Relaxed structures: K4Pb4As2SbP

In K4Pb4As2SbP, every Pb atom was replaced by Ge or Sn. Each began in the structure of K4Pb4As2SbP, and the atoms and the lattice relaxed within its symmetry.

K4Pb4As2SbP (Cm), relaxed in r2SCAN (VASP):
{"group": "Cm", "cell": {"a": 26.137, "b": 4.341, "c": 7.529, "beta": 106.48}, "sites": [["As", "2a", 0.0794, 0.5, 0.9147], ["As", "2a", 0.0826, 0, 0.4161], ["K", "2a", 0.2419, 0, 0.5625], ["K", "2a", 0.2467, 0.5, 0.0913], ["K", "2a", 0.4949, 0.5, 0.9995], ["K", "2a", 0.4999, 0, 0.4998], ["P", "2a", 0.3299, 0, 0.3297], ["Pb", "2a", 0.1343, 0, 0.8054], ["Pb", "2a", 0.1346, 0.5, 0.2973], ["Pb", "2a", 0.3851, 0.5, 0.5227], ["Pb", "2a", 0.388, 0, 0.081], ["Sb", "2a", 0.3331, 0.5, 0.8305]]}

K4Pb4As2SbP (Cm), relaxed in PBEsol (GPAW):
{"group": "Cm", "cell": {"a": 25.954, "b": 4.29, "c": 7.435, "beta": 106.35}, "sites": [["As", "2a", 0.079, 0.5, 0.9148], ["As", "2a", 0.0825, 0, 0.4161], ["K", "2a", 0, 0.5, 0.4998], ["K", "2a", 0.2421, 0, 0.5637], ["K", "2a", 0.2469, 0.5, 0.0903], ["K", "2a", 0.4946, 0.5, 0.9998], ["P", "2a", 0.3292, 0, 0.3295], ["Pb", "2a", 0.1345, 0, 0.8061], ["Pb", "2a", 0.135, 0.5, 0.2975], ["Pb", "2a", 0.3852, 0.5, 0.5203], ["Pb", "2a", 0.3882, 0, 0.0825], ["Sb", "2a", 0.3334, 0.5, 0.8299]]}

K4Ge4As2SbP (Cm), relaxed in PBEsol (GPAW):
{"group": "Cm", "cell": {"a": 25.771, "b": 3.908, "c": 6.756, "beta": 105.08}, "sites": [["As", "2a", 0.0859, 0.5, 0.9217], ["As", "2a", 0.0874, 0, 0.4217], ["Ge", "2a", 0.1349, 0.5, 0.3002], ["Ge", "2a", 0.135, 0, 0.806], ["Ge", "2a", 0.3863, 0.5, 0.5232], ["Ge", "2a", 0.3886, 0, 0.0791], ["K", "2a", 0.235, 0, 0.5601], ["K", "2a", 0.2406, 0.5, 0.085], ["K", "2a", 0.4882, 0.5, 0.99], ["K", "2a", 0.4928, 0, 0.4939], ["P", "2a", 0.3383, 0, 0.3351], ["Sb", "2a", 0.3375, 0.5, 0.8344]]}

K4Sn4As2SbP (Cm), relaxed in PBEsol (GPAW):
{"group": "Cm", "cell": {"a": 26.433, "b": 4.135, "c": 7.168, "beta": 105.57}, "sites": [["As", "2a", 0.0814, 0.5, 0.9165], ["As", "2a", 0.0842, 0, 0.4174], ["K", "2a", 0.2396, 0, 0.5623], ["K", "2a", 0.2453, 0.5, 0.09], ["K", "2a", 0.4921, 0.5, 0.9953], ["K", "2a", 0.4975, 0, 0.4968], ["P", "2a", 0.3335, 0, 0.334], ["Sb", "2a", 0.3342, 0.5, 0.8309], ["Sn", "2a", 0.1344, 0, 0.8055], ["Sn", "2a", 0.1346, 0.5, 0.2973], ["Sn", "2a", 0.3858, 0.5, 0.5243], ["Sn", "2a", 0.388, 0, 0.0801]]}

K4Sn4As2SbP (Cm), held on the lattice of K4Pb4As2SbP, relaxed in r2SCAN (VASP):
{"group": "Cm", "cell": {"a": 26.138, "b": 4.341, "c": 7.529, "beta": 106.48}, "sites": [["As", "2a", 0.0823, 0.5, 0.9172], ["As", "2a", 0.0847, 0, 0.4183], ["K", "2a", 0.2402, 0, 0.561], ["K", "2a", 0.2447, 0.5, 0.0893], ["K", "2a", 0.4932, 0.5, 0.9971], ["K", "2a", 0.4977, 0, 0.4979], ["P", "2a", 0.3338, 0, 0.3326], ["Sb", "2a", 0.3346, 0.5, 0.8331], ["Sn", "2a", 0.1336, 0.5, 0.2972], ["Sn", "2a", 0.1338, 0, 0.8038], ["Sn", "2a", 0.3847, 0.5, 0.5242], ["Sn", "2a", 0.3871, 0, 0.0787]]}

K4Sn4As2SbP (Cm), held on the lattice of K4Pb4As2SbP, relaxed in PBEsol (GPAW):
{"group": "Cm", "cell": {"a": 25.954, "b": 4.29, "c": 7.434, "beta": 106.36}, "sites": [["As", "2a", 0.0818, 0.5, 0.9172], ["As", "2a", 0.0845, 0, 0.4184], ["K", "2a", 0.2404, 0, 0.562], ["K", "2a", 0.2449, 0.5, 0.0885], ["K", "2a", 0.493, 0.5, 0.9979], ["K", "2a", 0.4979, 0, 0.4979], ["P", "2a", 0.3327, 0, 0.332], ["Sb", "2a", 0.3349, 0.5, 0.8324], ["Sn", "2a", 0.134, 0, 0.8048], ["Sn", "2a", 0.1341, 0.5, 0.2976], ["Sn", "2a", 0.3848, 0.5, 0.5212], ["Sn", "2a", 0.3873, 0, 0.0805]]}
